Cd2PbGeO6 (R3)

Cd2PbGeO6 was modelled from Zn2SnGeO6 (R3; itself made from ZnGeO3 by substitution) by replacing Zn by Cd, then replacing Sn by Pb.

PBEsol: plane-wave DFT (GPAW), gave the structure
HSE06: hybrid DFT (VASP), at the PBEsol geometry
PET-OMat-S: machine-learned potential, relaxed for itself
LAK: meta-GGA DFT (VASP), at the PBEsol geometry

Computing times, on virtual CPUs of a shared server
Method | k-points | One run
PBEsol (GPAW) | 6×6×6 | 4.7 min on 2 CPUs
LAK (VASP) | 6×6×6 | not given
HSE06 (VASP) | 3×3×3 | not given
PET-OMat-S | n/a | under 1 s on 1 CPU
One run is the wall time to compute the 10-atom cell from scratch, at fixed geometry with those k-points, plus any analysis of its bands, orbitals and charges, which differs between methods.

Spin-orbit coupling is left out of the properties listed below, though the crystal holds Pb.

The crystal is trigonal, R3 (No. 146, hexagonal axes), with a = 5.493 Å, c = 13.845 Å. Its sites are O 9b (0.3961, 0.0107, 0.2637), 9b (0.2586, 0.2923, 0.0885); Cd 3a (0, 0, 0.7252), 3a (0, 0, 0.2285); Ge 3a (0, 0, 0.9993); Pb 3a (0, 0, 0.4956). Cd has 6 O at 2.18 to 2.49 Å; Ge has 6 O at 1.90 to 1.96 Å; Pb has 6 O at 2.14 to 2.24 Å.

At 0 K, PET-OMat-S finds no imaginary vibration in a supercell of 80 atoms.

Band gap (eV): PBEsol gives 0.00, HSE06 gives 1.33, LAK gives 0.67
Formation energy (eV/atom): PBEsol gives −1.214
Volume per atom (Å³): PBEsol gives 12.06, PET-OMat-S gives 12.69
Bulk modulus (GPa): PET-OMat-S gives 127
Harmonic-mean electron mass (m_e): LAK gives 0.169
Harmonic-mean hole mass (m_e): LAK gives 2.50

It has no band gap in PBEsol.